Computed properties of LaTi3 (Cmmm)

This crystal was derived from LaSc3 (Cmmm) by replacing Sc by Ti.

We optimised the atoms and lattice with plane-wave PBEsol in our DFT code, keeping the symmetry. For comparison we relaxed it with the hybrid HSE06 (our DFT code).

Computing times, on virtual CPUs of a shared AMD EPYC server
Method | k-points | One run
PBEsol (our DFT code) | 7×7×11 | 18 s on 1 CPU
HSE06 (our DFT code) | 6×6×9 | 56 s on 2 CPUs
PBEsol+DMFT (w2dynamics) | 10×8×8 | not given
One run is the wall time to compute the 4-atom cell from scratch, at fixed geometry with those k-points, plus any analysis of its bands, orbitals and charges, which differs between methods. DMFT's k-points and times are for primitive cells, which can have fewer atoms, and one run covers its bands and all the iterations of its loop.

The cell's proportions changed by 32% as it relaxed. The plasma energy is the unscreened one, from the bands' slopes on the Fermi surface, which was sampled on a fine grid of its own, and not on the k-mesh. It is not the plasmon's energy, which is shifted by transitions between bands. Among metals that have been measured, Drude fits to optical data mostly come within 10% of such values for simple and noble metals. They are up to about 40% lower for transition metals and their compounds, and lower still for strongly correlated ones. The mean over directions is a root mean square. The product ρλ of resistivity and mean free path follows from the Fermi surface alone, which was sampled on a fine grid of its own, and not on the k-mesh. It assumes one mean free path λ for all electrons, and gives neither ρ nor λ by itself. The smaller it is, the less resistivity a thin film's or wire's surfaces add. As a guide to real films it is rough: among metals that have been measured, fits to resistivity against thickness match it for some, and are larger for most, at times tenfold. The mean over directions is a harmonic one. HSE06 tends to make a metal's bands too wide and its moments too large, so a GGA is often nearer to measurement.

The crystal is orthorhombic (Cmmm). Its primitive cell in extended XYZ format, in Å:
4
Lattice="3.0694 -3.584 0 3.0694 3.584 0 0 0 3.5048" pbc="T T T"
Ti 3.069 0 0
Ti 1.535 1.792 1.752
Ti 1.535 -1.792 1.752
La 0 0 0

At 0 K, PBEsol finds no imaginary vibration at the zone centre. In PBEsol it is unstable against its elements.

Method | Formation energy (eV/atom) | Volume per atom (Å³) | Drude plasma energy (mean over directions), in eV | Resistivity times mean free path, ρλ (mean over directions), in 10⁻¹⁶ Ω m²
PBEsol | 0.308 | 19.28 | 4.11 | 9.20
HSE06 | 0.463 | 20.46 | n/a | n/a

It has no band gap in PBEsol, and the states at the Fermi level are mainly Ti d. It has none in HSE06 either. PBEsol in the program GPAW has no result, as it didn't converge within the allowed steps. The machine-learned potential MACE-MPA-0 has no result, as it relaxes the crystal to another structure. Dynamical mean-field theory (PBEsol+DMFT in w2dynamics; U = 3.7 eV and J = 0.57 eV on Ti d; no 4f states) describes the paramagnet at 600 K. Such results depend on U and J. The paramagnet is a Fermi liquid. It has a mass enhancement of 1.3 and no large unscreened d moment.